Relaxed structures: Pb2Hg3S5

Biaxial strain was applied to Pb2Hg3S5 in the (001) plane. Positive strain is tensile. Indices refer to the conventional cell of the ordered crystal (I-4m2). The atoms and the rest of the lattice relaxed, so that the only stress is the imposed one.

Pb2Hg3S5 (I-4m2), -1% biaxial strain in the (001) plane, relaxed in PBEsol (Quantum ESPRESSO):
{"group": "I-4m2", "cell": {"a": 4.23, "c": 31.955}, "sites": [["Hg", "2a", 0, 0, 0], ["Hg", "4e", 0, 0, 0.4103], ["Pb", "4e", 0, 0, 0.192], ["S", "2d", 0, 0.5, 0.75], ["S", "4f", 0, 0.5, 0.1345], ["S", "4f", 0, 0.5, 0.5448]]}

Pb2Hg3S5 (I-4m2), -2% biaxial strain in the (001) plane, relaxed in PBEsol (Quantum ESPRESSO):
{"group": "I-4m2", "cell": {"a": 4.188, "c": 32.395}, "sites": [["Hg", "2a", 0, 0, 0], ["Hg", "4e", 0, 0, 0.4101], ["Pb", "4e", 0, 0, 0.1922], ["S", "2d", 0, 0.5, 0.75], ["S", "4f", 0, 0.5, 0.1349], ["S", "4f", 0, 0.5, 0.5449]]}

Pb2Hg3S5 (I-4m2), -3% biaxial strain in the (001) plane, relaxed in PBEsol (Quantum ESPRESSO):
{"group": "I-4m2", "cell": {"a": 4.145, "c": 32.828}, "sites": [["Hg", "2a", 0, 0, 0], ["Hg", "4e", 0, 0, 0.4098], ["Pb", "4e", 0, 0, 0.1924], ["S", "2d", 0, 0.5, 0.75], ["S", "4f", 0, 0.5, 0.1353], ["S", "4f", 0, 0.5, 0.545]]}

Pb2Hg3S5 (I-4m2), -3% biaxial strain in the (001) plane, other dimensions held, relaxed in PBEsol (Quantum ESPRESSO):
{"group": "I-4m2", "cell": {"a": 4.145, "c": 31.495}, "sites": [["Hg", "2a", 0, 0, 0], ["Hg", "4e", 0, 0, 0.4102], ["Pb", "4e", 0, 0, 0.192], ["S", "2d", 0, 0.5, 0.75], ["S", "4f", 0, 0.5, 0.1346], ["S", "4f", 0, 0.5, 0.5448]]}
